Relaxed structures: Hf2WTiC4

One point defect at a time was put into Hf2WTiC4: Ti-on-Hf antisite; W vacancy. The perfect cell has 32 atoms. Its lattice was held, and the atoms relaxed.

A neutral Ti-on-Hf antisite in Hf2WTiC4 (C2/m), 32-atom cell, relaxed in PBE:
32
Lattice="4.3173 -1.5879 5.4049 5.2773 4.7638 -0.0096 -0.9599 6.3517 5.4145" pbc="T T T"
Hf 2.371 3.166 1.323
C 0.885 1.586 2.019
W 4.802 4.755 2.693
C 3.431 -0.002 3.381
C 3.43 3.177 3.379
C 3.406 6.387 3.399
Hf 1.947 1.588 4.065
Hf 7.23 3.159 4.055
Hf 1.945 4.78 4.062
C 5.708 1.554 4.678
C 5.684 4.762 4.7
C 0.435 6.384 4.692
C 5.682 7.942 4.704
Ti 4.33 -0.004 5.396
Ti 4.314 3.182 5.41
Ti 4.304 6.365 5.393
Ti 4.306 9.513 5.397
C 2.947 1.591 6.115
C 8.226 3.173 6.099
C 2.952 4.765 6.108
C 2.935 7.94 6.064
Hf 1.418 6.358 6.735
Hf 6.686 4.771 6.757
Hf 6.682 7.936 6.76
C 5.203 3.177 7.429
C 5.2 9.533 7.431
C 5.216 6.348 7.472
W 3.857 4.79 8.123
W 9.091 6.357 8.118
W 3.849 7.92 8.125
C 7.723 7.903 8.803
Ti 6.278 6.349 9.476

A neutral W vacancy in Hf2WTiC4 (C2/m), 32-atom cell, relaxed in PBE:
{"group": "P-1", "cell": {"a": 7.097, "b": 7.109, "c": 8.401, "alpha": 65.11, "beta": 75.4, "gamma": 72.51}, "sites": [["C", "2i", 0.0255, 0.7123, 0.3436], ["C", "2i", 0.1084, 0.1547, 0.0219], ["C", "2i", 0.154, 0.5816, 0.7129], ["C", "2i", 0.2267, 0.0382, 0.4022], ["C", "2i", 0.2874, 0.4561, 0.1051], ["C", "2i", 0.3467, 0.9122, 0.7756], ["C", "2i", 0.4029, 0.3339, 0.4722], ["C", "2i", 0.4797, 0.787, 0.1513], ["Hf", "2i", 0.0562, 0.932, 0.6913], ["Hf", "2i", 0.1896, 0.8029, 0.0609], ["Hf", "2i", 0.314, 0.6867, 0.4323], ["Hf", "2i", 0.4274, 0.5623, 0.8154], ["Ti", "2i", 0.1294, 0.3766, 0.3696], ["Ti", "2i", 0.3736, 0.1304, 0.1238], ["W", "1f", 0.5, 0, 0.5], ["W", "2i", 0.2383, 0.2561, 0.7608]]}
